Crystal record: PdAuAg6 (P4/mmm)

The starting structure is that of AuCu3 (Pm-3m), with Cu replaced by Ag and half of the Au replaced by Pd in one ordered arrangement.

Method
r2SCAN: meta-GGA DFT (VASP), gave the structure
PBEsol: plane-wave DFT (Quantum ESPRESSO), relaxed for itself
SevenNet-0: machine-learned potential, relaxed for itself

Computing times, on virtual CPUs of a shared Intel Xeon server
Method | k-points | One run
r2SCAN (VASP) | 9×9×5 | not given
r2SCAN (GPAW) | 9×9×5 | 3.9 min on 8 CPUs
PBEsol (Quantum ESPRESSO) | 9×9×5 | not given
MS2 (VASP) | 9×9×5 | not given
SevenNet-0 | n/a | under 1 s on 1 CPU
One run is the wall time to compute the 8-atom cell from scratch, at fixed geometry with those k-points, plus any analysis of its bands, orbitals and charges, which differs between methods.

The density of states is a broadened average over interpolated bands, and can be 20% or more from the value at the Fermi level itself. The k-mesh alone can make changes of about 3% in the density of states, so its trend here is hardly resolved.

Properties
Formation energy (eV/atom): r2SCAN gives −0.069, PBEsol gives −0.053, SevenNet-0 gives −0.052
Volume per atom (Å³): r2SCAN gives 16.98, PBEsol gives 16.37, SevenNet-0 gives 17.72
Bulk modulus (GPa): SevenNet-0 gives 101
Density of states at E_F (states/eV per atom): r2SCAN gives 0.22, PBEsol gives 0.23

It has no band gap in r2SCAN.

Stability
At 0 K, SevenNet-0 finds no imaginary vibration in a supercell of 32 atoms.

Structure
The crystal is tetragonal (P4/mmm). Its primitive cell in JSON:
{"lattice_angstrom": [[0.0, 2.8855, -2.8855], [0.0, 2.8855, 2.8855], [8.1575, 0.0, 0.0]], "species": ["Pd", "Ag", "Ag", "Ag", "Ag", "Ag", "Ag", "Au"], "fractional": [[0.0, 0.0, 0.5], [0.5, 0.5, 0.0], [0.5, 0.0, 0.2539], [0.0, 0.5, 0.2539], [0.5, 0.5, 0.5], [0.5, 0.0, 0.7461], [0.0, 0.5, 0.7461], [0.0, 0.0, 0.0]]}